Computed properties of MgCdH3F (Amm2)

MgCdH3F was derived from MgHgH3F (Amm2; itself made from MgH2 by substitution) by replacing Hg by Cd.

Structure relaxed by PBEsol in a DFT program. Also run on that structure: the hybrid HSE06+D3(BJ). Relaxed separately: the machine-learned potential PET-MAD-S 1.6 and r2SCAN.

Computing times, on virtual CPUs of a shared Intel Xeon (Granite Rapids) server
Method | k-points | One run
PBEsol | 13×8×8 | 46 s on 1 CPU
r2SCAN | 13×8×8 | 41 s on 1 CPU
HSE06+D3(BJ) | 7×5×5 | 2.6 min on 1 CPU
PET-MAD-S 1.6 | n/a | under 1 s on 1 CPU
One run is the wall time to compute the 6-atom cell from scratch, at fixed geometry with those k-points, plus any analysis of its bands, orbitals and charges, which differs between methods.

A machine-learned potential finds that this structure, once disturbed, distorts and gains at least 26 meV per atom. The HSE06+D3(BJ) k-mesh misses a band edge, which was reached by a step of 0.67 eV along the PBEsol bands.

The crystal is orthorhombic (Amm2). Its primitive cell in POSCAR format:
MgCdH3F
1.0
3.0272 0 0
0 3.2835 3.4538
0 -3.2835 3.4538
H F Mg Cd
3 1 1 1
Direct
0 0.6931 0.6931
0.5 0.8147 0.2118
0.5 0.2118 0.8147
0 0.3212 0.3212
0.5 0.4947 0.4947
0 0.9645 0.9645

Mg has 2 F at 1.93 and 4 H at 1.98 to 2.04 Å; Cd has 1 F at 2.46 and 5 H at 1.88 to 2.03 Å.

Property | PBEsol | HSE06+D3(BJ) | PET-MAD-S 1.6 | r2SCAN
Band gap (eV) | 1.61 | 2.96 | n/a | 2.36
Formation energy (eV/atom) | −0.712 | n/a | −0.798 | −0.811
Volume per atom (Å³) | 11.44 | n/a | 11.50 | 11.51
Harmonic-mean electron mass (m_e) | 0.392 | n/a | n/a | 0.436
Harmonic-mean hole mass (m_e) | 0.63 | n/a | n/a | 0.70
Highest TO phonon at Γ (cm⁻¹) | 1420 | n/a | 1440 | n/a

In PBEsol the gap is indirect; the valence edge is mainly H s; the conduction edge is mainly Cd s.

At 0 K, PBEsol finds it unstable against strain.